Relaxed structures: As4S3Se3

One point defect at a time was put into a sheet of As4S3Se3: S vacancy (site 2 of 3); As-on-S antisite (site 2 of 3); Se vacancy (site 3 of 3). The perfect cell has 30 atoms. Its lattice was held, and the atoms relaxed.

A sheet of As4S3Se3, relaxed in PBE (GPAW):
30
Lattice="9.5003 0 0 0 11.0557 0 0 0 18.641" pbc="T T F"
S 6.655 0 6.454
S 6.655 3.685 6.454
S 6.655 7.37 6.454
As 5.534 1.843 7.535
As 5.534 5.528 7.535
As 5.534 9.213 7.535
S 0.57 1.843 7.688
S 0.57 5.528 7.688
S 0.57 9.213 7.688
As 8.531 0 8.54
As 8.531 3.685 8.54
As 8.531 7.37 8.54
S 3.602 0 9.02
S 3.602 3.685 9.02
S 3.602 7.37 9.02
Se 6.853 1.843 9.628
Se 6.853 5.528 9.628
Se 6.853 9.213 9.628
As 1.729 1.843 9.765
As 1.729 5.528 9.765
As 1.729 9.213 9.765
Se 0.202 0 10.819
Se 0.202 3.685 10.819
Se 0.202 7.37 10.819
As 4.586 0 11.062
As 4.586 3.685 11.062
As 4.586 7.37 11.062
Se 3.279 1.843 12.202
Se 3.279 5.528 12.202
Se 3.279 9.213 12.202

A neutral S vacancy (site 2 of 3) in a sheet of As4S3Se3, 30-atom cell, relaxed in PBE (GPAW):
29
Lattice="9.5003 0 0 0 11.0557 0 0 0 18.641" pbc="T T F"
S 6.565 7.351 6.247
S 6.548 11.025 6.319
S 6.565 3.629 6.369
As 5.509 9.175 7.32
As 5.481 5.486 7.393
As 5.471 1.853 7.486
S 0.676 9.355 7.688
S 0.731 5.362 7.827
As 8.561 7.219 8.498
As 8.525 10.9 8.523
As 8.819 3.45 8.775
S 3.6 3.756 9.083
S 3.432 7.366 9.076
S 3.507 11.041 9.075
Se 6.932 9.187 9.404
Se 6.792 5.626 9.457
Se 6.729 1.805 9.597
As 1.417 1.995 9.806
As 1.783 9.302 9.777
As 1.848 5.591 9.87
Se 0.079 0.067 10.775
Se 0.081 7.373 10.755
Se 0.134 3.695 11.046
As 4.616 0.019 11.063
As 4.732 3.684 11.058
As 4.568 7.429 11.112
Se 3.549 1.882 12.308
Se 3.488 5.571 12.319
Se 3.285 9.25 12.27

A neutral As-on-S antisite (site 2 of 3) in a sheet of As4S3Se3, 30-atom cell, relaxed in PBE (GPAW):
30
Lattice="9.5003 0 0 0 11.0557 0 0 0 18.641" pbc="T T F"
S 6.774 0 6.503
S 6.774 3.686 6.503
S 6.676 7.37 6.483
As 0.61 1.843 7.468
As 5.605 1.843 7.527
As 5.538 5.533 7.546
As 5.538 9.208 7.546
S 0.472 5.504 7.667
S 0.472 9.237 7.667
As 8.591 0.035 8.5
As 8.591 3.65 8.5
As 8.494 7.37 8.572
S 3.562 0.042 9.038
S 3.562 3.643 9.038
S 3.567 7.37 8.975
Se 6.827 1.843 9.646
Se 6.784 5.559 9.639
Se 6.784 9.182 9.639
As 1.753 1.843 9.75
As 1.704 5.498 9.832
As 1.704 9.242 9.832
Se 0.222 3.692 10.861
Se 0.207 7.37 10.858
Se 0.222 11.049 10.861
As 4.596 7.37 10.982
As 4.59 0.015 11.077
As 4.59 3.671 11.077
Se 3.222 5.534 12.144
Se 3.222 9.207 12.144
Se 3.366 1.843 12.267

A neutral Se vacancy (site 3 of 3) in a sheet of As4S3Se3, 30-atom cell, relaxed in PBE (GPAW):
29
Lattice="9.5003 0 0 0 11.0557 0 0 0 18.641" pbc="T T F"
S 6.566 0.016 6.44
S 6.566 3.669 6.44
S 6.587 7.37 6.455
As 5.421 1.843 7.407
S 0.444 5.472 7.552
As 5.493 5.525 7.565
As 5.493 9.216 7.565
S 0.444 9.269 7.552
S 0.796 1.843 7.75
As 8.663 3.866 8.489
As 8.519 7.37 8.481
As 8.663 10.875 8.489
S 3.631 0.064 8.991
S 3.631 3.621 8.991
S 3.715 7.37 9.239
Se 6.895 5.542 9.601
Se 6.895 9.198 9.601
Se 6.622 1.843 9.673
As 1.799 1.843 9.756
As 1.839 5.536 10.014
As 1.839 9.205 10.014
As 4.797 0.475 10.846
As 4.797 3.21 10.846
Se 0.212 3.741 10.825
Se 0.214 7.37 10.805
Se 0.212 10.999 10.825
As 4.461 7.37 11.367
Se 3.052 5.472 12.197
Se 3.052 9.269 12.197
